Relaxed structures: LaZnIn

In LaZnIn, every In atom was replaced by Al, Ga or Pb. Each began in the structure of LaZnIn, and the atoms and the lattice relaxed within its symmetry.

LaZnIn (P63mc), relaxed in PBEsol (VASP):
{"group": "P6_3mc", "cell": {"a": 4.733, "c": 7.65}, "sites": [["In", "2b", "1/3", "2/3", 0.7758], ["La", "2a", 0, 0, 0.0003], ["Zn", "2b", "1/3", "2/3", 0.2021]]}

LaZnAl (P63mc), relaxed in PBEsol (VASP):
{"group": "P6_3mc", "cell": {"a": 4.584, "c": 7.572}, "sites": [["Al", "2b", "1/3", "2/3", 0.7715], ["La", "2a", 0, 0, 0.497], ["Zn", "2b", "1/3", "2/3", 0.2097]]}

LaZnAl (P63mc), held on the lattice of LaZnIn, relaxed in PBEsol (VASP):
{"group": "P6_3mc", "cell": {"a": 4.733, "c": 7.65}, "sites": [["Al", "2b", "1/3", "2/3", 0.7739], ["La", "2a", 0, 0, 0.498], ["Zn", "2b", "1/3", "2/3", 0.2063]]}
